Trigonal Li5F3Cl2 from first principles

Li5F3Cl2 was derived from Li5F3Br2 (R-3m; itself made from LiF by substitution) by replacing Br by Cl.

Quantum ESPRESSO relaxed the cell in PBEsol, with GBRV 1.5 ultrasoft PBEsol pseudopotentials, cutoffs of 45 Ry for the orbitals and 360 Ry for the density, and Gaussian smearing of 0.02 eV. That geometry also served for the hybrid HSE06 (VASP) and r2SCAN (VASP). A copy was also relaxed with the machine-learned potential PET-MAD-S 1.6+D3(BJ).

Computing times, on virtual CPUs of a shared Intel Xeon server
Method | k-points | One run
PBEsol (Quantum ESPRESSO) | 8×8×8 | 95 s on 2 CPUs
r2SCAN (VASP) | 8×8×8 | not given
HSE06 (VASP) | 5×5×5 | not given
PET-MAD-S 1.6+D3(BJ) | n/a | under 1 s on 1 CPU
One run is the wall time to compute the 10-atom cell from scratch, at fixed geometry with those k-points, plus any analysis of its bands, orbitals and charges, which differs between methods.

A machine-learned potential finds that this structure, once disturbed, distorts and gains at least 21 meV per atom.

Property | Method and value
Band gap (eV) | PBEsol gives 4.57, HSE06 gives 6.21, r2SCAN gives 5.45
Formation energy (eV/atom) | PBEsol gives −2.415, PET-MAD-S 1.6+D3(BJ) gives −2.669
Volume per atom (Å³) | PBEsol gives 11.31, PET-MAD-S 1.6+D3(BJ) gives 11.14
Bulk modulus (GPa) | PET-MAD-S 1.6+D3(BJ) gives 53
Harmonic-mean electron mass (m_e) | PBEsol gives 0.722, r2SCAN gives 0.719
Harmonic-mean hole mass (m_e) | PBEsol gives 0.85, r2SCAN gives 0.87

In PBEsol the gap is direct; the valence edge is mainly Cl p; the conduction edge is mainly Li s and F s.

At 0 K, PET-MAD-S 1.6+D3(BJ) finds no imaginary vibration in a supercell of 40 atoms.

Trigonal, R-3m (No. 166, hexagonal axes), with a = 3.193 Å, c = 38.413 Å
Li 3a (0, 0, 0), 6c (0, 0, 0.3906), 6c (0, 0, 0.1956)
F 6c (0, 0, 0.3049), 3b (0, 0, 1/2)
Cl 6c (0, 0, 0.0975)